Relaxed structures: BaZrS2

A uniaxial stress strained BaZrS2 along [1-100]. Positive strain is tensile. Indices refer to the conventional cell of the ordered crystal (R-3m). The atoms and the rest of the lattice relaxed, so that the only stress is the imposed one.

BaZrS2 (R-3m), unstable to distortion according to a learned potential, relaxed in PBE (GPAW):
{"group": "R-3m", "cell": {"a": 3.939, "c": 20.963}, "sites": [["Ba", "3a", 0, 0, 0], ["S", "6c", 0, 0, 0.2331], ["Zr", "3b", 0, 0, 0.5]]}

BaZrS2 (R-3m), +0.75% uniaxial strain along [1-100], relaxed in PBE (GPAW):
{"group": "C2/m", "cell": {"a": 6.874, "b": 3.931, "c": 7.324, "beta": 107.98}, "sites": [["Ba", "2a", 0, 0, 0], ["S", "4i", 0.233, 0, 0.6991], ["Zr", "2d", 0, 0.5, 0.5]]}

BaZrS2 (R-3m), +1.5% uniaxial strain along [1-100], relaxed in PBE (GPAW):
{"group": "C2/m", "cell": {"a": 6.925, "b": 3.924, "c": 7.301, "beta": 107.94}, "sites": [["Ba", "2a", 0, 0, 0], ["S", "4i", 0.233, 0, 0.699], ["Zr", "2d", 0, 0.5, 0.5]]}

BaZrS2 (R-3m), +2.25% uniaxial strain along [1-100], relaxed in PBE (GPAW):
{"group": "C2/m", "cell": {"a": 6.976, "b": 3.917, "c": 7.277, "beta": 107.92}, "sites": [["Ba", "2a", 0, 0, 0], ["S", "4i", 0.233, 0, 0.6989], ["Zr", "2d", 0, 0.5, 0.5]]}

BaZrS2 (R-3m), +2.25% uniaxial strain along [1-100], other dimensions held, relaxed in PBE (GPAW):
{"group": "C2/m", "cell": {"a": 6.976, "b": 3.939, "c": 7.365, "beta": 108.41}, "sites": [["Ba", "2a", 0, 0, 0], ["S", "4i", 0.2331, 0, 0.6983], ["Zr", "2d", 0, 0.5, 0.5]]}
